Relaxed structures: SrV3O7

The amount of Au in SrV3O7 was varied, by putting it in place of one V atom (10-fold site) in cells of 44 and 22 atoms. In each cell the atoms and the lattice relaxed.

SrV3O7 (Pmmn), spin-polarized, relaxed in r2SCAN+D3(BJ)-ATM:
{"group": "Pmmn", "origin": 2, "cell": {"a": 5.265, "b": 10.451, "c": 5.303}, "sites": [["O", "2b", 0.25, 0.75, 0.0954], ["O", "4e", 0.25, 0.0454, 0.9245], ["O", "8g", 0.0139, 0.6203, 0.5335], ["Sr", "2a", 0.25, 0.25, 0.1457], ["V", "2b", 0.25, 0.75, 0.4018], ["V", "4e", 0.25, 0.0156, 0.6259]]}

Au substituting for V (10-fold site) in SrV3O7 (Pmmn), 8.33% Au, spin-polarized, relaxed in r2SCAN (doubtful):
44
Lattice="-5.3005 0.036 -5.3827 5.3005 0.036 -5.3827 0 -10.4261 0.0667" pbc="T T T"
O -0.058 -1.943 -10.3
O 0.181 -8.091 -10.244
V 0.116 -7.857 -8.656
V -0.016 -2.316 -8.732
O 1.221 -6.421 -8.324
O -1.228 -3.773 -8.261
O 1.273 -3.752 -8.334
O -1.121 -6.414 -8.176
O -1.283 -9.052 -7.957
O 1.337 -9.041 -8.007
V -2.65 -7.636 -7.851
O 1.415 -1.26 -7.903
O -1.403 -1.305 -7.791
V 0.083 -5.121 -7.599
V 2.65 -2.709 -7.536
V -2.65 -2.761 -7.369
Au 2.65 -8.199 -6.252
O -2.65 -7.326 -6.229
Sr -0.006 -10.295 -6.114
O 0.204 -5.125 -5.974
O 2.65 -3.07 -5.975
O -2.65 -3.205 -5.817
O -0.181 -8.127 -4.862
O 0.058 -1.979 -4.917
O -2.65 0.004 -4.887
O 2.65 -0.205 -4.762
Sr -2.65 -5.438 -4.681
Sr 2.65 -5.195 -4.637
O 2.65 -7.594 -4.393
V -0.116 -7.893 -3.273
V 0.016 -2.352 -3.349
V -2.65 -10.351 -3.201
V 2.65 0.004 -3.164
O -1.273 -3.788 -2.951
O -1.221 -6.457 -2.941
O 1.228 -3.809 -2.878
O 1.121 -6.45 -2.793
O -1.337 -9.077 -2.624
O 1.283 -9.088 -2.574
O -1.415 -1.296 -2.521
O 1.403 -1.341 -2.408
V -0.083 -5.157 -2.216
Sr 0.006 -10.331 -0.731
O -0.204 -5.161 -0.591

Au substituting for V (10-fold site) in SrV3O7 (Pmmn), 8.33% Au, spin-polarized, relaxed in PBEsol:
44
Lattice="-5.2784 0.0492 -5.323 5.2784 0.0492 -5.323 0 -10.3707 0.0919" pbc="T T T"
O 0.148 -7.979 -10.162
O -0.068 -1.867 -10.159
V 0.058 -7.767 -8.564
V -0.018 -2.255 -8.592
O 1.207 -6.356 -8.189
O -1.23 -3.71 -8.165
O 1.243 -3.7 -8.24
O -1.168 -6.332 -8.091
O -1.237 -9.043 -7.873
O 1.333 -8.972 -7.944
V -2.639 -7.664 -7.829
O 1.415 -1.219 -7.791
O -1.408 -1.268 -7.648
V 0.066 -5.07 -7.499
V 2.639 -2.681 -7.437
V -2.639 -2.737 -7.269
Au 2.639 -8.183 -6.231
O -2.639 -7.391 -6.192
Sr 0.034 -10.209 -6.002
O 0.181 -5.074 -5.87
O 2.639 -3.052 -5.871
O -2.639 -3.235 -5.732
O -0.148 -8.028 -4.839
O 0.068 -1.916 -4.835
O -2.639 0.004 -4.842
Sr -2.639 -5.481 -4.63
Sr 2.639 -5.161 -4.575
O 2.639 -0.171 -4.635
O 2.639 -7.615 -4.367
V 0.018 -2.304 -3.269
V -0.058 -7.816 -3.24
V -2.639 -10.26 -3.129
V 2.639 -10.306 -2.952
O -1.207 -6.406 -2.866
O -1.243 -3.749 -2.917
O 1.168 -6.381 -2.768
O 1.23 -3.76 -2.842
O -1.333 -9.021 -2.621
O 1.237 -9.093 -2.549
O -1.415 -1.268 -2.468
O 1.408 -1.317 -2.325
V -0.066 -5.119 -2.176
Sr -0.034 -10.259 -0.679
O -0.181 -5.124 -0.547

Au substituting for V (10-fold site) in SrV3O7 (Pmmn), 8.33% Au, spin-polarized, relaxed in r2SCAN+D3(BJ)-ATM (doubtful):
44
Lattice="-5.2826 0.0461 -5.3122 5.2826 0.0461 -5.3122 0 -10.434 0.0854" pbc="T T T"
O -0.042 -1.962 -10.216
O 0.171 -8.08 -10.121
V -0.013 -2.334 -8.645
V 0.154 -7.851 -8.532
O 1.205 -6.419 -8.214
O 1.255 -3.749 -8.226
O -1.236 -3.768 -8.138
O -1.142 -6.425 -7.999
O 1.331 -9.057 -7.911
O -1.311 -9.014 -7.824
O 1.402 -1.248 -7.821
V -2.641 -7.598 -7.707
O -1.397 -1.277 -7.725
V 0.066 -5.102 -7.453
V 2.641 -2.692 -7.371
V -2.641 -2.725 -7.262
Au 2.641 -8.2 -6.161
O -2.641 -7.311 -6.09
Sr -0.007 -10.323 -6.018
O 0.179 -5.106 -5.827
O 2.641 -3.038 -5.8
O -2.641 -3.125 -5.7
O 0.042 -2.008 -4.904
O -2.641 -0.005 -4.871
O -0.171 -8.127 -4.809
O 2.641 -0.172 -4.757
Sr -2.641 -5.341 -4.589
Sr 2.641 -5.17 -4.571
O 2.641 -7.568 -4.316
V 0.013 -2.381 -3.333
V -2.641 -10.402 -3.165
V -0.154 -7.897 -3.22
V 2.641 -0.002 -3.152
O -1.205 -6.465 -2.902
O -1.255 -3.796 -2.914
O 1.236 -3.814 -2.826
O 1.142 -6.471 -2.687
O -1.331 -9.103 -2.599
O 1.311 -9.06 -2.512
O -1.402 -1.294 -2.508
O 1.397 -1.323 -2.412
V -0.066 -5.148 -2.141
Sr 0.007 -10.369 -0.706
O -0.179 -5.152 -0.514

Au substituting for V (10-fold site) in SrV3O7 (Pmmn), 16.7% Au, spin-polarized, relaxed in r2SCAN:
22
Lattice="-5.2919 0 0 0 -0.034 -5.717 0 -10.2785 -0.0682" pbc="T T T"
O -2.646 -7.474 -5.365
O 0 -8.104 -5.217
O 0 -1.897 -5.15
O -2.646 -0.215 -5.046
Sr -2.646 -5.16 -4.907
V 0 -7.84 -3.636
V 0 -2.302 -3.586
V -2.646 -10.254 -3.523
O -4.114 -6.358 -3.203
O -1.178 -6.358 -3.203
O -4.056 -3.763 -3.193
O -1.236 -3.763 -3.193
O -3.979 -8.955 -2.99
O -1.313 -8.955 -2.99
V 0 -5.174 -2.587
O -3.892 -1.305 -2.641
O -1.4 -1.305 -2.641
V -2.646 -2.753 -2.261
Au -2.646 -8.116 -1.392
Sr 0 -10.192 -0.996
O 0 -5.196 -0.964
O -2.646 -3.171 -0.705

Au substituting for V (10-fold site) in SrV3O7 (Pmmn), 16.7% Au, spin-polarized, relaxed in PBEsol (doubtful):
22
Lattice="-5.2573 0 0 0 -0.0224 -5.709 0 -10.2014 -0.0477" pbc="T T T"
O 0 -7.943 -5.277
O -2.629 -7.468 -5.304
O 0 -1.782 -5.07
O -2.629 -0.248 -4.956
Sr -2.629 -5.212 -4.933
V 0 -7.728 -3.689
V 0 -2.241 -3.522
V -2.629 -10.108 -3.433
O -4.061 -6.31 -3.172
O -1.196 -6.31 -3.172
O -4.03 -3.708 -3.215
O -1.227 -3.708 -3.215
O -3.971 -8.932 -3.035
O -1.287 -8.932 -3.035
V 0 -5.144 -2.571
O -3.852 -1.284 -2.583
O -1.405 -1.284 -2.583
V -2.629 -2.757 -2.294
Au -2.629 -8.12 -1.348
Sr 0 -10.034 -0.952
O 0 -5.119 -0.945
O -2.629 -3.212 -0.752

Au substituting for V (10-fold site) in SrV3O7 (Pmmn), 16.7% Au, spin-polarized, relaxed in r2SCAN+D3(BJ)-ATM:
22
Lattice="-5.2757 0 0 0 -0.0225 -5.6181 0 -10.2797 -0.0463" pbc="T T T"
O -2.638 -7.489 -5.209
O 0 -8.057 -5.148
O 0 -1.927 -5.109
O -2.638 -0.221 -5.021
Sr -2.638 -5.161 -4.823
V 0 -7.823 -3.562
V -2.638 -10.254 -3.475
V 0 -2.31 -3.539
O -4.098 -6.35 -3.105
O -1.178 -6.35 -3.105
O -4.042 -3.762 -3.118
O -1.233 -3.762 -3.118
O -3.968 -8.952 -2.938
O -1.308 -8.952 -2.938
O -3.881 -1.296 -2.611
O -1.394 -1.296 -2.611
V 0 -5.163 -2.498
V -2.638 -2.737 -2.205
Au -2.638 -8.121 -1.342
Sr 0 -10.191 -0.959
O 0 -5.175 -0.871
O -2.638 -3.137 -0.645

Au substituting for V (10-fold site) in SrV3O7 (Pmmn), 16.7% Au, spin-polarized, relaxed in HSE06:
22
Lattice="-5.3097 0 0 0 -0.0784 -5.9221 0 -10.2162 -0.1509" pbc="T T T"
O -2.655 -7.374 -5.725
O 0 -8.2 -5.333
O 0 -1.841 -5.239
Sr -2.655 -5.124 -5.076
O -2.655 -0.211 -5.097
V 0 -7.859 -3.79
V -2.655 -10.221 -3.672
V 0 -2.29 -3.698
O -4.145 -6.352 -3.446
O -1.165 -6.352 -3.446
O -4.071 -3.757 -3.369
O -1.239 -3.757 -3.369
O -3.996 -8.904 -3.091
O -1.314 -8.904 -3.091
V 0 -5.178 -2.813
O -3.909 -1.333 -2.715
O -1.401 -1.333 -2.715
V -2.655 -2.782 -2.389
Au -2.655 -8.024 -1.522
O 0 -5.229 -1.22
Sr 0 -10.157 -1.126
O -2.655 -3.245 -0.858
